Relaxed structures: Zr4C2PSe

In Zr4C2PSe, a fraction x of the P atoms was replaced by As. Every composition used one cell of 24 atoms with 3 of these sites, and the atoms and the lattice relaxed.

Zr4C2PSe (P-6m2), relaxed in r2SCAN+SOC:
{"group": "P-6m2", "cell": {"a": 3.47, "c": 12.399}, "sites": [["C", "2i", "2/3", "1/3", 0.2463], ["P", "1a", 0, 0, 0], ["Se", "1d", "1/3", "2/3", 0.5], ["Zr", "2g", 0, 0, 0.3432], ["Zr", "2h", "1/3", "2/3", 0.1428]]}

Zr12C6AsP2Se3 (P-62m), relaxed in PBEsol:
{"group": "P-62m", "cell": {"a": 5.941, "c": 12.392}, "sites": [["As", "1a", 0, 0, 0], ["C", "6i", 0, 0.3326, 0.2473], ["P", "2c", "1/3", "2/3", 0], ["Se", "3g", 0, 0.6669, 0.5], ["Zr", "2e", 0, 0, 0.3447], ["Zr", "4h", "1/3", "2/3", 0.3452], ["Zr", "6i", 0, 0.6626, 0.1457]]}

Zr12C6AsP2Se3 (P-62m), relaxed in r2SCAN+SOC:
{"group": "P-62m", "cell": {"a": 6.02, "c": 12.444}, "sites": [["As", "1a", 0, 0, 0], ["C", "6i", 0, 0.3326, 0.2474], ["P", "2c", "1/3", "2/3", 0], ["Se", "3g", 0, 0.6669, 0.5], ["Zr", "2e", 0, 0, 0.3435], ["Zr", "4h", "1/3", "2/3", 0.3442], ["Zr", "6i", 0, 0.6625, 0.1448]]}

Zr12C6AsP2Se3 (P-62m), relaxed in HSE06:
{"group": "P-62m", "cell": {"a": 5.98, "c": 12.408}, "sites": [["As", "1a", 0, 0, 0], ["C", "6i", 0, 0.3327, 0.2473], ["P", "2c", "1/3", "2/3", 0], ["Se", "3g", 0, 0.6669, 0.5], ["Zr", "2e", 0, 0, 0.3438], ["Zr", "4h", "1/3", "2/3", 0.3444], ["Zr", "6i", 0, 0.6626, 0.145]]}

Zr12C6As2PSe3 (P-62m), relaxed in PBEsol:
{"group": "P-62m", "cell": {"a": 5.942, "c": 12.469}, "sites": [["As", "2c", "1/3", "2/3", 0], ["C", "6i", 0, 0.3341, 0.2486], ["P", "1a", 0, 0, 0], ["Se", "3g", 0, 0.6664, 0.5], ["Zr", "2e", 0, 0, 0.3463], ["Zr", "4h", "1/3", "2/3", 0.3458], ["Zr", "6i", 0, 0.6705, 0.1484]]}

Zr12C6As2PSe3 (P-62m), relaxed in r2SCAN+SOC:
{"group": "P-62m", "cell": {"a": 6.027, "c": 12.498}, "sites": [["As", "2c", "1/3", "2/3", 0], ["C", "6i", 0, 0.334, 0.2485], ["P", "1a", 0, 0, 0], ["Se", "3g", 0, 0.6664, 0.5], ["Zr", "2e", 0, 0, 0.3452], ["Zr", "4h", "1/3", "2/3", 0.3445], ["Zr", "6i", 0, 0.6706, 0.147]]}

Zr12C6As2PSe3 (P-62m), relaxed in HSE06:
{"group": "P-62m", "cell": {"a": 5.987, "c": 12.465}, "sites": [["As", "2c", "1/3", "2/3", 0], ["C", "6i", 0, 0.334, 0.2484], ["P", "1a", 0, 0, 0], ["Se", "3g", 0, 0.6664, 0.5], ["Zr", "2e", 0, 0, 0.3454], ["Zr", "4h", "1/3", "2/3", 0.3448], ["Zr", "6i", 0, 0.6705, 0.1473]]}

Zr4C2AsSe (P-6m2), relaxed in r2SCAN+SOC:
{"group": "P-6m2", "cell": {"a": 3.482, "c": 12.565}, "sites": [["As", "1a", 0, 0, 0], ["C", "2i", "2/3", "1/3", 0.2497], ["Se", "1d", "1/3", "2/3", 0.5], ["Zr", "2g", 0, 0, 0.3456], ["Zr", "2h", "1/3", "2/3", 0.1495]]}

Zr4C2AsSe (P-6m2), relaxed in HSE06:
{"group": "P-6m2", "cell": {"a": 3.458, "c": 12.541}, "sites": [["As", "1a", 0, 0, 0], ["C", "2i", "2/3", "1/3", 0.2497], ["Se", "1d", "1/3", "2/3", 0.5], ["Zr", "2g", 0, 0, 0.3459], ["Zr", "2h", "1/3", "2/3", 0.1501]]}
